Computed properties of AgCeCu2 (P63/mmc)

This crystal was built from MgCeCu2 (P63/mmc) by replacing Mg by Ag.

Method
PBEsol: plane-wave DFT (VASP), gave the structure
MACE-MPA-0: machine-learned potential, relaxed for itself
r2SCAN: meta-GGA DFT (VASP), relaxed for itself
MS1: meta-GGA DFT (VASP), at the PBEsol geometry

Computing times, on virtual CPUs of a shared Intel Xeon server
Method | k-points | One run
PBEsol (VASP) | 10×10×5 | 3.2 min on 8 CPUs
r2SCAN (VASP) | 10×10×5 | 7.9 min on 16 CPUs
MS1 (VASP) | 10×10×5 | 34 min on 2 CPUs
MACE-MPA-0 | n/a | under 1 s on 1 CPU
One run is the wall time to compute the 8-atom cell from scratch, at fixed geometry with those k-points, plus any analysis of its bands, orbitals and charges, which differs between methods.

MS1 is a meta-GGA “made simple”, with one fitted parameter. The density of states is a broadened average over interpolated bands, and can be 20% or more from the value at the Fermi level itself. The spins were started parallel, and another order may lie lower. A review of the runs doubts the density of states, as the average over energy may be far from the value at the Fermi level itself, and can even change the other way.

Structure
{"space_group": "P63/mmc (No. 194)", "abc_angstrom": [4.44, 4.44, 8.424], "angles": [90, 90, 120], "sites": [["Ag", "2a", 0, 0, 0], ["Cu", "4f", 0.6667, 0.3333, 0.0892], ["Ce", "2c", 0.3333, 0.6667, 0.25]]}

Properties
Property | Method and value
Formation energy (eV/atom) | PBEsol gives −0.035, MACE-MPA-0 gives −0.087
Spin moment per atom (μB) | PBEsol gives 0.14, r2SCAN gives 0.22, MS1 gives 0.25
Volume per atom (Å³) | PBEsol gives 17.98, MACE-MPA-0 gives 19.39
Bulk modulus (GPa) | MACE-MPA-0 gives 67
Density of states at E_F (states/eV per atom) | PBEsol gives 2.03, r2SCAN gives 2.08, MS1 gives 1.74

It has no band gap in PBEsol, and the states at the Fermi level are mainly Ce f.

Stability
At 0 K, MACE-MPA-0 finds no imaginary vibration in a supercell of 64 atoms.